TiPH (F-43m)

TiPH was built from ZrNH (F-43m) by replacing Zr by Ti, then replacing N by P.

Structure relaxed by r2SCAN in our DFT code. Also run on that structure: RPA@r2SCAN (VASP). Relaxed separately: the hybrid HSE06 (our DFT code) and PBEsol (VASP).

Computing times, on virtual CPUs of a shared AMD EPYC server
Method | k-points | One run
r2SCAN (our DFT code) | 14×14×14 | 19 s on 1 CPU
r2SCAN (VASP) | 14×14×14 | not given
PBEsol (VASP) | 14×14×14 | not given
TM (VASP) | 14×14×14 | not given
HSE06 (our DFT code) | 13×13×13 | 26 s on 6 CPUs
HSE12 (our DFT code) | 13×13×13 | 31 s on 6 CPUs
RPA@r2SCAN (VASP) | n/a | not given
PBEsol+DMFT (w2dynamics) | 18×18×18 | not given
One run is the wall time to compute the 3-atom cell from scratch, at fixed geometry with those k-points, plus any analysis of its bands, orbitals and charges, which differs between methods. The RPA's time for a cell covers about twenty starts of its program, on the primitive cell and several k-meshes, which count as one run. DMFT's k-points and times are for primitive cells, which can have fewer atoms, and one run covers its bands and all the iterations of its loop.

A machine-learned potential finds that this structure, once disturbed, distorts and gains at least 641 meV per atom. The formation energy's elemental references include orthorhombic P. The RPA's numerical error is about 5 meV per atom in a crystal with a clear gap and 15 in one without, or at times three times that, so it doesn't resolve smaller differences. The Fermi velocity is from interpolated bands, which at times puts it 10 to 20% too low. HSE06 tends to make a metal's bands too wide and its moments too large, so a GGA is often nearer to measurement. The density of states is a broadened average over interpolated bands, and can be 20% or more from the value at the Fermi level itself.

Property | r2SCAN | HSE06 | PBEsol | RPA@r2SCAN
Formation energy (eV/atom) | −0.207 | −0.166 | −0.172 | −0.067
Volume per atom (Å³) | 14.16 | 14.10 | 13.70 | n/a
Density of states at E_F (states/eV per atom) | 0.64 | 0.38 | 0.62 | n/a
Highest phonon at Γ (cm⁻¹) | 410 | 420 | 409 | n/a
Mean Fermi velocity (10⁵ m/s) | 2.5 | 2.3 | 2.6 | n/a

It has no band gap in r2SCAN, and the states at the Fermi level are mainly Ti d. It has none in HSE06 either. Dynamical mean-field theory (PBEsol+DMFT in w2dynamics; U = 3.7 eV and J = 0.57 eV on Ti d; a static U of 2 eV on P p) describes the paramagnet at 600 K. Such results depend on U and J, and some true Mott insulators stay metals. The paramagnet is a Fermi liquid. It has a mass enhancement of 1.2 and no large unscreened d moment.

At 0 K, r2SCAN finds it unstable, with imaginary vibration at the zone centre (down to 502i cm⁻¹).

The crystal is cubic (F-43m). Its primitive cell in extended XYZ format, in Å:
3
Lattice="2.7697 -1.9585 -1.9585 0 0 -3.9169 2.7697 1.9585 -1.9585" pbc="T T T"
H 1.385 0 -1.958
P 4.155 0 -5.875
Ti 0 0 0